Relaxed structures: Ge5S2Se2Te

One point defect at a time was put into Ge5S2Se2Te: S vacancy (site 1 of 2); Se-on-S antisite (site 1 of 2). The perfect cell has 40 atoms. Its lattice was held, and the atoms relaxed.

Ge5S2Se2Te (R3m), relaxed in HSE06:
{"group": "R3m", "cell": {"a": 3.916, "c": 52.279}, "sites": [["Ge", "3a", 0, 0, 0.1912], ["Ge", "3a", 0, 0, 0.3952], ["Ge", "3a", 0, 0, 0.5984], ["Ge", "3a", 0, 0, 0.7958], ["Ge", "3a", 0, 0, 0.9994], ["S", "3a", 0, 0, 0.5021], ["S", "3a", 0, 0, 0.7058], ["Se", "3a", 0, 0, 0.1034], ["Se", "3a", 0, 0, 0.307], ["Te", "3a", 0, 0, 0.9016]]}

Ge5S2Se2Te (R3m), relaxed in PBEsol:
{"group": "R3m", "cell": {"a": 3.91, "c": 49.112}, "sites": [["Ge", "3a", 0, 0, 0.0012], ["Ge", "3a", 0, 0, 0.1918], ["Ge", "3a", 0, 0, 0.3963], ["Ge", "3a", 0, 0, 0.6004], ["Ge", "3a", 0, 0, 0.7971], ["S", "3a", 0, 0, 0.5001], ["S", "3a", 0, 0, 0.7043], ["Se", "3a", 0, 0, 0.102], ["Se", "3a", 0, 0, 0.3061], ["Te", "3a", 0, 0, 0.9006]]}

A neutral S vacancy (site 1 of 2) in Ge5S2Se2Te (R3m), 40-atom cell, relaxed in HSE06:
{"group": "R3m", "cell": {"a": 7.832, "c": 52.279}, "sites": [["Ge", "3a", 0, 0, 0.1047], ["Ge", "3a", 0, 0, 0.3079], ["Ge", "3a", 0, 0, 0.5005], ["Ge", "3a", 0, 0, 0.7041], ["Ge", "3a", 0, 0, 0.9008], ["Ge", "9b", 0.0012, 0.5006, 0.3099], ["Ge", "9b", 0.002, 0.501, 0.1044], ["Ge", "9b", 0.0098, 0.5049, 0.7031], ["Ge", "9b", 0.1671, 0.3342, 0.834], ["Ge", "9b", 0.1706, 0.3412, 0.2359], ["S", "3a", 0, 0, 0.7941], ["S", "9b", 0.1671, 0.3341, 0.1273], ["S", "9b", 0.1703, 0.3407, 0.3303], ["Se", "3a", 0, 0, 0.1944], ["Se", "3a", 0, 0, 0.3948], ["Se", "9b", 0.1672, 0.3344, 0.5261], ["Se", "9b", 0.1673, 0.3346, 0.7297], ["Te", "3a", 0, 0, 0.6037], ["Te", "9b", 0.1671, 0.3342, 0.9311]]}

A neutral S vacancy (site 1 of 2) in Ge5S2Se2Te (R3m), 40-atom cell, relaxed in PBEsol:
{"group": "R3m", "cell": {"a": 7.821, "c": 49.112}, "sites": [["Ge", "3a", 0, 0, 0.2023], ["Ge", "3a", 0, 0, 0.3997], ["Ge", "3a", 0, 0, 0.6034], ["Ge", "3a", 0, 0, 0.8077], ["Ge", "3a", 0, 0, 0.9993], ["Ge", "9b", 0.0006, 0.5003, 0.9988], ["Ge", "9b", 0.0023, 0.5011, 0.6032], ["Ge", "9b", 0.0094, 0.5047, 0.2015], ["Ge", "9b", 0.1675, 0.335, 0.7336], ["Ge", "9b", 0.1682, 0.3365, 0.1431], ["S", "3a", 0, 0, 0.2955], ["S", "9b", 0.1668, 0.3336, 0.6288], ["S", "9b", 0.1696, 0.3392, 0.8325], ["Se", "3a", 0, 0, 0.6946], ["Se", "3a", 0, 0, 0.8963], ["Se", "9b", 0.0003, 0.5002, 0.6942], ["Se", "9b", 0.1672, 0.3345, 0.2308], ["Te", "3a", 0, 0, 0.103], ["Te", "9b", 0.1669, 0.3338, 0.4329]]}

A neutral S vacancy (site 1 of 2) in Ge5S2Se2Te (R3m), 40-atom cell, relaxed in r2SCAN:
{"group": "R3m", "cell": {"a": 7.824, "c": 53.241}, "sites": [["Ge", "3a", 0, 0, 0.1049], ["Ge", "3a", 0, 0, 0.3081], ["Ge", "3a", 0, 0, 0.5007], ["Ge", "3a", 0, 0, 0.7045], ["Ge", "3a", 0, 0, 0.901], ["Ge", "9b", 0.0014, 0.5007, 0.3102], ["Ge", "9b", 0.0018, 0.5009, 0.1046], ["Ge", "9b", 0.0106, 0.5053, 0.7034], ["Ge", "9b", 0.1677, 0.3354, 0.8342], ["Ge", "9b", 0.1731, 0.3461, 0.2368], ["S", "3a", 0, 0, 0.7934], ["S", "9b", 0.1671, 0.3341, 0.1268], ["S", "9b", 0.1701, 0.3402, 0.3299], ["Se", "3a", 0, 0, 0.1942], ["Se", "3a", 0, 0, 0.394], ["Se", "9b", 0.1671, 0.3342, 0.7294], ["Se", "9b", 0.1674, 0.3348, 0.5254], ["Te", "3a", 0, 0, 0.6049], ["Te", "9b", 0.167, 0.334, 0.9307]]}

A neutral Se-on-S antisite (site 1 of 2) in Ge5S2Se2Te (R3m), 40-atom cell, relaxed in HSE06:
{"group": "R3m", "cell": {"a": 7.832, "c": 52.279}, "sites": [["Ge", "3a", 0, 0, 0.1049], ["Ge", "3a", 0, 0, 0.3085], ["Ge", "3a", 0, 0, 0.5005], ["Ge", "3a", 0, 0, 0.7042], ["Ge", "3a", 0, 0, 0.9015], ["Ge", "9b", 0.0001, 0.5, 0.5005], ["Ge", "9b", 0.0005, 0.5003, 0.105], ["Ge", "9b", 0.0013, 0.5007, 0.9011], ["Ge", "9b", 0.0094, 0.5047, 0.3082], ["Ge", "9b", 0.167, 0.334, 0.0382], ["S", "3a", 0, 0, 0.7945], ["S", "9b", 0.0003, 0.5002, 0.7944], ["S", "9b", 0.168, 0.336, 0.331], ["Se", "3a", 0, 0, 0.1929], ["Se", "3a", 0, 0, 0.3978], ["Se", "3a", 0, 0, 0.9993], ["Se", "9b", 0.0001, 0.5, 0.3969], ["Se", "9b", 0.1667, 0.3334, 0.5262], ["Te", "3a", 0, 0, 0.5975], ["Te", "9b", 0.167, 0.334, 0.9314]]}

A neutral Se-on-S antisite (site 1 of 2) in Ge5S2Se2Te (R3m), 40-atom cell, relaxed in PBEsol:
{"group": "R3m", "cell": {"a": 7.821, "c": 49.112}, "sites": [["Ge", "3a", 0, 0, 0.203], ["Ge", "3a", 0, 0, 0.3996], ["Ge", "3a", 0, 0, 0.6039], ["Ge", "3a", 0, 0, 0.8081], ["Ge", "3a", 0, 0, 0.9988], ["Ge", "9b", 0.0011, 0.5005, 0.6039], ["Ge", "9b", 0.0013, 0.5007, 0.9986], ["Ge", "9b", 0.0032, 0.5016, 0.3991], ["Ge", "9b", 0.0109, 0.5055, 0.8074], ["Ge", "9b", 0.1672, 0.3344, 0.5369], ["S", "3a", 0, 0, 0.296], ["S", "9b", 0.0004, 0.5002, 0.2958], ["S", "9b", 0.1675, 0.3349, 0.8332], ["Se", "3a", 0, 0, 0.5005], ["Se", "3a", 0, 0, 0.6937], ["Se", "3a", 0, 0, 0.8991], ["Se", "9b", 0.0005, 0.5002, 0.8984], ["Se", "9b", 0.1667, 0.3334, 0.0271], ["Te", "3a", 0, 0, 0.0982], ["Te", "9b", 0.1669, 0.3338, 0.4325]]}

A neutral Se-on-S antisite (site 1 of 2) in Ge5S2Se2Te (R3m), 40-atom cell, relaxed in r2SCAN:
{"group": "R3m", "cell": {"a": 7.824, "c": 53.241}, "sites": [["Ge", "3a", 0, 0, 0.1051], ["Ge", "3a", 0, 0, 0.3087], ["Ge", "3a", 0, 0, 0.5008], ["Ge", "3a", 0, 0, 0.7046], ["Ge", "3a", 0, 0, 0.9022], ["Ge", "9b", 0.0004, 0.5002, 0.5007], ["Ge", "9b", 0.0008, 0.5004, 0.1052], ["Ge", "9b", 0.0014, 0.5007, 0.9018], ["Ge", "9b", 0.0093, 0.5046, 0.3085], ["Ge", "9b", 0.1669, 0.3338, 0.0385], ["S", "3a", 0, 0, 0.794], ["S", "9b", 0.0001, 0.5001, 0.7939], ["S", "9b", 0.168, 0.336, 0.3305], ["Se", "3a", 0, 0, 0.1924], ["Se", "3a", 0, 0, 0.3974], ["Se", "3a", 0, 0, 0.9991], ["Se", "9b", 0.1667, 0.3334, 0.5258], ["Se", "9b", 0.1667, 0.3334, 0.7299], ["Te", "3a", 0, 0, 0.5975], ["Te", "9b", 0.167, 0.334, 0.9313]]}
